Relaxed structures: ZnSnO3

In ZnSnO3, a fraction x of the Zn atoms was replaced by Cd. Every composition used one cell of 10 atoms with 2 of these sites, and the atoms and the lattice relaxed.

ZnCdSn2O6 (R3), relaxed in r2SCAN:
{"group": "R3", "cell": {"a": 5.4, "c": 14.088}, "sites": [["Cd", "3a", 0, 0, 0.9887], ["O", "9b", 0.0337, 0.6865, 0.7905], ["O", "9b", 0.0685, 0.3563, 0.2865], ["Sn", "3a", 0, 0, 0.2146], ["Sn", "3a", 0, 0, 0.719], ["Zn", "3a", 0, 0, 0.5029]]}

ZnCdSn2O6 (R3), relaxed in r2SCAN+D3(BJ):
{"group": "R3", "cell": {"a": 5.388, "c": 14.031}, "sites": [["Cd", "3a", 0, 0, 0.0116], ["O", "9b", 0.0139, 0.6472, 0.5428], ["O", "9b", 0.0229, 0.4018, 0.0467], ["Sn", "3a", 0, 0, 0.2808], ["Sn", "3a", 0, 0, 0.7854], ["Zn", "3a", 0, 0, 0.4973]]}

CdSnO3 (R3c), relaxed in r2SCAN+D3(BJ):
{"group": "R3c", "cell": {"a": 5.519, "c": 13.96}, "sites": [["Cd", "6a", 0, 0, 0.0125], ["O", "18b", 0.0132, 0.3983, 0.0421], ["Sn", "6a", 0, 0, 0.283]]}
